Relaxed structures: Cd4SSeTe2

In Cd4SSeTe2, one Se atom in 4 was replaced by Cl or As. All runs used one cell of 32 atoms, in which the atoms and the lattice relaxed.

Cl substituting for Se in Cd4SSeTe2 (I-42m), 1 in 4, relaxed in r2SCAN (VASP):
{"group": "I-4m2", "cell": {"a": 8.982, "c": 24.877}, "sites": [["Cd", "8i", 0, 0.2404, 0.8044], ["Cd", "8i", 0, 0.245, 0.3071], ["Cd", "8i", 0, 0.2536, 0.5569], ["Cd", "8i", 0, 0.2723, 0.0589], ["Cl", "2a", 0, 0, 0], ["S", "4e", 0, 0, 0.252], ["S", "4f", 0, 0.5, 0.5024], ["Se", "2b", 0, 0, 0.5], ["Se", "2c", 0, 0.5, 0.25], ["Se", "2d", 0, 0.5, 0.75], ["Te", "16j", 0.2471, 0.2497, 0.8752]]}

Cl substituting for Se in Cd4SSeTe2 (I-42m), 1 in 4, relaxed in PBEsol (VASP):
{"group": "I-4m2", "cell": {"a": 8.894, "c": 24.671}, "sites": [["Cd", "8i", 0, 0.2399, 0.8043], ["Cd", "8i", 0, 0.2452, 0.3074], ["Cd", "8i", 0, 0.2537, 0.557], ["Cd", "8i", 0, 0.2721, 0.0587], ["Cl", "2a", 0, 0, 0], ["S", "4e", 0, 0, 0.2524], ["S", "4f", 0, 0.5, 0.5026], ["Se", "2b", 0, 0, 0.5], ["Se", "2c", 0, 0.5, 0.25], ["Se", "2d", 0, 0.5, 0.75], ["Te", "16j", 0.2467, 0.2497, 0.8751]]}

As substituting for Se in Cd4SSeTe2 (I-42m), 1 in 4, spin-polarized, relaxed in r2SCAN (VASP):
{"group": "I-4m2", "cell": {"a": 8.949, "c": 24.747}, "sites": [["As", "2a", 0, 0, 0], ["Cd", "8i", 0, 0.2425, 0.8068], ["Cd", "8i", 0, 0.2432, 0.3067], ["Cd", "8i", 0, 0.2552, 0.558], ["Cd", "8i", 0, 0.2578, 0.0522], ["S", "4e", 0, 0, 0.2503], ["S", "4f", 0, 0.5, 0.5022], ["Se", "2b", 0, 0, 0.5], ["Se", "2c", 0, 0.5, 0.25], ["Se", "2d", 0, 0.5, 0.75], ["Te", "16j", 0.2462, 0.2503, 0.1245]]}

As substituting for Se in Cd4SSeTe2 (I-42m), 1 in 4, spin-polarized, relaxed in PBEsol (VASP) (doubtful):
{"group": "I-4m2", "cell": {"a": 8.761, "c": 25.087}, "sites": [["As", "2a", 0, 0, 0], ["Cd", "8i", 0, 0.2399, 0.3053], ["Cd", "8i", 0, 0.2448, 0.808], ["Cd", "8i", 0, 0.2501, 0.0548], ["Cd", "8i", 0, 0.2593, 0.5563], ["S", "4e", 0, 0, 0.2479], ["S", "4f", 0, 0.5, 0.0008], ["Se", "2b", 0, 0, 0.5], ["Se", "2c", 0, 0.5, 0.25], ["Se", "2d", 0, 0.5, 0.75], ["Te", "16j", 0.247, 0.2504, 0.375]]}
